Relaxed structures: ScTe

Biaxial strain was applied to ScTe in the (11-20) plane. Positive strain is tensile. The atoms and the rest of the lattice relaxed, so that the only stress is the imposed one.

ScTe (P63/mmc), -2% biaxial strain in the (11-20) plane, relaxed in r2SCAN (our DFT code):
{"group": "Cmcm", "cell": {"a": 4.228, "b": 7.022, "c": 6.785}, "sites": [["Sc", "4a", 0, 0, 0], ["Te", "4c", 0, 0.338, 0.75]]}

ScTe (P63/mmc), -2% biaxial strain in the (11-20) plane, relaxed in PBEsol (our DFT code):
{"group": "Cmcm", "cell": {"a": 4.128, "b": 6.86, "c": 6.803}, "sites": [["Sc", "4a", 0, 0, 0], ["Te", "4c", 0, 0.3385, 0.75]]}

ScTe (P63/mmc), -2% biaxial strain in the (11-20) plane, relaxed in OFR2 (VASP):
{"group": "Cmcm", "cell": {"a": 4.173, "b": 6.927, "c": 6.771}, "sites": [["Sc", "4a", 0, 0, 0], ["Te", "4c", 0, 0.3384, 0.75]]}

ScTe (P63/mmc), -2% biaxial strain in the (11-20) plane, relaxed in HISS (our DFT code):
{"group": "Cmcm", "cell": {"a": 4.25, "b": 7.07, "c": 6.625}, "sites": [["Sc", "4a", 0, 0, 0], ["Te", "4c", 0, 0.3375, 0.75]]}

ScTe (P63/mmc), -2% biaxial strain in the (11-20) plane, relaxed in HSE06 (our DFT code):
{"group": "Cmcm", "cell": {"a": 4.227, "b": 7.032, "c": 6.685}, "sites": [["Sc", "4a", 0, 0, 0], ["Te", "4c", 0, 0.3377, 0.75]]}

ScTe (P63/mmc), -2% biaxial strain in the (11-20) plane, relaxed in LDA (CP2K):
{"group": "Cmcm", "cell": {"a": 4.105, "b": 6.821, "c": 6.722}, "sites": [["Sc", "4a", 0, 0, 0], ["Te", "4c", 0, 0.3384, 0.75]]}

ScTe (P63/mmc), -1% biaxial strain in the (11-20) plane, relaxed in r2SCAN (our DFT code):
{"group": "Cmcm", "cell": {"a": 4.179, "b": 7.093, "c": 6.854}, "sites": [["Sc", "4a", 0, 0, 0], ["Te", "4c", 0, 0.3355, 0.75]]}

ScTe (P63/mmc), -1% biaxial strain in the (11-20) plane, relaxed in PBEsol (our DFT code):
{"group": "Cmcm", "cell": {"a": 4.082, "b": 6.93, "c": 6.872}, "sites": [["Sc", "4a", 0, 0, 0], ["Te", "4c", 0, 0.3358, 0.75]]}

ScTe (P63/mmc), -1% biaxial strain in the (11-20) plane, relaxed in OFR2 (VASP):
{"group": "Cmcm", "cell": {"a": 4.124, "b": 6.997, "c": 6.84}, "sites": [["Sc", "4a", 0, 0, 0], ["Te", "4c", 0, 0.3357, 0.75]]}

ScTe (P63/mmc), -1% biaxial strain in the (11-20) plane, relaxed in HISS (our DFT code):
{"group": "Cmcm", "cell": {"a": 4.206, "b": 7.143, "c": 6.692}, "sites": [["Sc", "4a", 0, 0, 0], ["Te", "4c", 0, 0.3353, 0.75]]}

ScTe (P63/mmc), -1% biaxial strain in the (11-20) plane, relaxed in HSE06 (our DFT code):
{"group": "Cmcm", "cell": {"a": 4.183, "b": 7.104, "c": 6.754}, "sites": [["Sc", "4a", 0, 0, 0], ["Te", "4c", 0, 0.3354, 0.75]]}

ScTe (P63/mmc), -1% biaxial strain in the (11-20) plane, relaxed in LDA (CP2K):
{"group": "Cmcm", "cell": {"a": 4.059, "b": 6.891, "c": 6.791}, "sites": [["Sc", "4a", 0, 0, 0], ["Te", "4c", 0, 0.3357, 0.75]]}

ScTe (P63/mmc), +1% biaxial strain in the (11-20) plane, relaxed in r2SCAN (our DFT code):
{"group": "Cmcm", "cell": {"a": 4.099, "b": 7.237, "c": 6.992}, "sites": [["Sc", "4a", 0, 0, 0], ["Te", "4c", 0, 0.3315, 0.25]]}

ScTe (P63/mmc), +1% biaxial strain in the (11-20) plane, relaxed in PBEsol (our DFT code):
{"group": "Cmcm", "cell": {"a": 4.003, "b": 7.07, "c": 7.011}, "sites": [["Sc", "4a", 0, 0, 0], ["Te", "4c", 0, 0.3312, 0.25]]}

ScTe (P63/mmc), +1% biaxial strain in the (11-20) plane, relaxed in OFR2 (VASP):
{"group": "Cmcm", "cell": {"a": 4.041, "b": 7.139, "c": 6.979}, "sites": [["Sc", "4a", 0, 0, 0], ["Te", "4c", 0, 0.3312, 0.25]]}

ScTe (P63/mmc), +1% biaxial strain in the (11-20) plane, relaxed in HISS (our DFT code):
{"group": "Cmcm", "cell": {"a": 4.127, "b": 7.287, "c": 6.827}, "sites": [["Sc", "4a", 0, 0, 0], ["Te", "4c", 0, 0.3316, 0.25]]}

ScTe (P63/mmc), +1% biaxial strain in the (11-20) plane, relaxed in HSE06 (our DFT code):
{"group": "Cmcm", "cell": {"a": 4.104, "b": 7.247, "c": 6.89}, "sites": [["Sc", "4a", 0, 0, 0], ["Te", "4c", 0, 0.3315, 0.25]]}

ScTe (P63/mmc), +1% biaxial strain in the (11-20) plane, relaxed in LDA (CP2K):
{"group": "Cmcm", "cell": {"a": 3.981, "b": 7.03, "c": 6.928}, "sites": [["Sc", "4a", 0, 0, 0], ["Te", "4c", 0, 0.3312, 0.25]]}

ScTe (P63/mmc), +2% biaxial strain in the (11-20) plane, relaxed in r2SCAN (our DFT code):
{"group": "Cmcm", "cell": {"a": 4.064, "b": 7.308, "c": 7.062}, "sites": [["Sc", "4a", 0, 0, 0], ["Te", "4c", 0, 0.3299, 0.25]]}

ScTe (P63/mmc), +2% biaxial strain in the (11-20) plane, relaxed in PBEsol (our DFT code):
{"group": "Cmcm", "cell": {"a": 3.965, "b": 7.14, "c": 7.08}, "sites": [["Sc", "4a", 0, 0, 0], ["Te", "4c", 0, 0.3292, 0.25]]}

ScTe (P63/mmc), +2% biaxial strain in the (11-20) plane, relaxed in OFR2 (VASP):
{"group": "Cmcm", "cell": {"a": 4.006, "b": 7.209, "c": 7.048}, "sites": [["Sc", "4a", 0, 0, 0], ["Te", "4c", 0, 0.3295, 0.25]]}

ScTe (P63/mmc), +2% biaxial strain in the (11-20) plane, relaxed in HISS (our DFT code):
{"group": "Cmcm", "cell": {"a": 4.092, "b": 7.359, "c": 6.895}, "sites": [["Sc", "4a", 0, 0, 0], ["Te", "4c", 0, 0.3302, 0.25]]}

ScTe (P63/mmc), +2% biaxial strain in the (11-20) plane, relaxed in HSE06 (our DFT code):
{"group": "Cmcm", "cell": {"a": 4.068, "b": 7.319, "c": 6.958}, "sites": [["Sc", "4a", 0, 0, 0], ["Te", "4c", 0, 0.3299, 0.25]]}

ScTe (P63/mmc), +2% biaxial strain in the (11-20) plane, relaxed in LDA (CP2K):
{"group": "Cmcm", "cell": {"a": 3.945, "b": 7.1, "c": 6.997}, "sites": [["Sc", "4a", 0, 0, 0], ["Te", "4c", 0, 0.3293, 0.25]]}

ScTe (P63/mmc), +2% biaxial strain in the (11-20) plane, other dimensions held, relaxed in r2SCAN (our DFT code):
{"group": "Cmcm", "cell": {"a": 4.137, "b": 7.308, "c": 7.062}, "sites": [["Sc", "4a", 0, 0, 0], ["Te", "4c", 0, 0.3316, 0.25]]}

ScTe (P63/mmc), +2% biaxial strain in the (11-20) plane, other dimensions held, relaxed in PBEsol (our DFT code):
{"group": "Cmcm", "cell": {"a": 4.041, "b": 7.14, "c": 7.08}, "sites": [["Sc", "4a", 0, 0, 0], ["Te", "4c", 0, 0.3313, 0.25]]}

ScTe (P63/mmc), +2% biaxial strain in the (11-20) plane, other dimensions held, relaxed in OFR2 (VASP):
{"group": "Cmcm", "cell": {"a": 4.081, "b": 7.209, "c": 7.048}, "sites": [["Sc", "4a", 0, 0, 0], ["Te", "4c", 0, 0.3314, 0.25]]}

ScTe (P63/mmc), +2% biaxial strain in the (11-20) plane, other dimensions held, relaxed in HISS (our DFT code):
{"group": "Cmcm", "cell": {"a": 4.165, "b": 7.359, "c": 6.895}, "sites": [["Sc", "4a", 0, 0, 0], ["Te", "4c", 0, 0.3318, 0.25]]}

ScTe (P63/mmc), +2% biaxial strain in the (11-20) plane, other dimensions held, relaxed in HSE06 (our DFT code):
{"group": "Cmcm", "cell": {"a": 4.143, "b": 7.319, "c": 6.958}, "sites": [["Sc", "4a", 0, 0, 0], ["Te", "4c", 0, 0.3316, 0.25]]}

ScTe (P63/mmc), +2% biaxial strain in the (11-20) plane, other dimensions held, relaxed in LDA (CP2K):
{"group": "Cmcm", "cell": {"a": 4.019, "b": 7.1, "c": 6.997}, "sites": [["Sc", "4a", 0, 0, 0], ["Te", "4c", 0, 0.3313, 0.25]]}
